Magnetic moments of Mg2CoB2O6 (Pnnm)

The starting structure is that of Mg3B2O6 (Pnnm), with the Mg on one of its sites replaced by Co.

Method
VASP relaxed the atoms and the lattice in PBE+U, with PBE PAW potentials (B, O, Mg, Co), a 520 eV cutoff, Gaussian smearing of 0.05 eV, U = 3.32 eV on Co d and 5×4×3 k-points along the computed cell's own vectors. r2SCAN was run once at that geometry, with no U, from the same starting spins. The spins are collinear and spin–orbit coupling is left out, so no moment has an orbital part. An atom's moment is the part within a sphere round it, so the atoms' moments needn't add up to the cell's. In a test, such moments on V to Ni lay typically 0.2 to 0.4 μB from measured ordered moments. In a test, a search of spin orders like the one below ended with antiparallel spins for three in four known antiferromagnets, and with parallel ones for seven in eight ferromagnets.

Computing times, on virtual CPUs of a shared server
Method | k-points | Work | Runs | Total CPU time
PBE+U (VASP) | 5×4×3 | 1 cell of 22 atoms, relaxed | 3 | 27 min
r2SCAN (VASP) | 5×4×3 | 1 cell of 22 atoms, fixed geometry | 1 | 22 min
A total includes any relaxation, mostly from another method's geometry, and further runs for band edges, spin states, other properties or references, whose cells and meshes can differ.

The PBE+U formation energy is against the pure elements, each relaxed by the same method but with no U on Co. It includes the fitted corrections of Wang et al. (2021) that the Materials Project uses: −0.687 eV for each O and −1.638 eV for each Co. In a test on known compounds, such values lay typically 0.05 eV per atom from measured enthalpies, and over 0.18 in one case of ten. It doesn't show whether the crystal is stable against other compounds.

Results
Net spin moment of the 22-atom cell: PBE+U gives 6.00 μB, r2SCAN gives 6.00 μB
Formation energy: PBE+U gives −2.718 eV/atom
Volume: PBE+U gives 9.61 Å³ per atom

In PBE+U the state given has parallel spins, and a gap at the computed k-points. Its spins started with sizes of 4 μB on Co. The crystal was first relaxed from a start with parallel spins, and one other pattern of signs was then tried at that geometry. The first state is the one given. The other had antiparallel spins that cancel, and lay within 1 meV per atom of Co of it, above or below. So small a difference leaves the true order open. The relaxation kept the symmetry of the atoms and their starting spins. Any distortions of under 0.02 Å were then averaged out.

Structure
The crystal is orthorhombic, Pnnm (No. 58), with a = 4.540 Å, b = 5.484 Å, c = 8.490 Å. These and the sites are of the conventional cell, and the computed one has 22 atoms.

Element | Site | Position | Spin moment in PBE+U (μB) | Spin moment in r2SCAN (μB)
B | 4g | 0.5405, 0.2553, 0 | 0.00 | 0.00
O | 8h | 0.1951, 0.2924, 0.3608 | 0.04 | 0.05
O | 4g | 0.2455, 0.3226, 0 | 0.04 | 0.05
Mg | 4f | 0, 1/2, 0.1866 | 0.00 | 0.00
Co | 2a | 0, 0, 0 | 2.70 | 2.67